Relaxed structures: YVRu2

Films of YVRu2 with (110) faces were cut to different thicknesses. Each has the bulk's composition, and bare surfaces. Indices refer to the conventional cell of the ordered crystal (P4/mmm). The in-plane lattice was held at the bulk's, and all atoms relaxed.

The (110) surface of YVRu2 (P4/mmm), 4.4 Å film, relaxed in PBEsol (Quantum ESPRESSO):
8
Lattice="6.6948 0 0 0 4.3588 0 0 0 15.1808" pbc="T T F"
Y 3.347 2.179 6.231
Ru 1.409 0 6.674
Ru 5.286 0 6.674
V 0 2.179 6.671
V 0 0 8.51
Ru 1.409 2.179 8.507
Ru 5.286 2.179 8.507
Y 3.347 0 8.95

The (110) surface of YVRu2 (P4/mmm), 6.5 Å film, relaxed in PBEsol (Quantum ESPRESSO):
12
Lattice="6.6948 0 0 0 4.3588 0 0 0 17.3615" pbc="T T F"
Y 3.347 2.179 6.061
Ru 1.35 0 6.659
Ru 5.344 0 6.659
V 0 2.179 6.742
V 0 0 8.681
Y 3.347 0 8.681
Ru 1.492 2.179 8.681
Ru 5.202 2.179 8.681
V 0 2.179 10.62
Ru 1.35 0 10.702
Ru 5.344 0 10.702
Y 3.347 2.179 11.301

The (110) surface of YVRu2 (P4/mmm), 8.7 Å film, relaxed in PBEsol (Quantum ESPRESSO):
16
Lattice="6.6948 0 0 0 4.3588 0 0 0 19.5423" pbc="T T F"
Y 3.347 2.179 6.021
Ru 1.333 0 6.659
Ru 5.361 0 6.659
V 0 2.179 6.736
Y 3.347 0 8.57
V 0 0 8.68
Ru 1.435 2.179 8.689
Ru 5.26 2.179 8.689
Ru 1.435 0 10.853
Ru 5.26 0 10.853
V 0 2.179 10.862
Y 3.347 2.179 10.973
V 0 0 12.806
Ru 1.333 2.179 12.883
Ru 5.361 2.179 12.883
Y 3.347 0 13.521
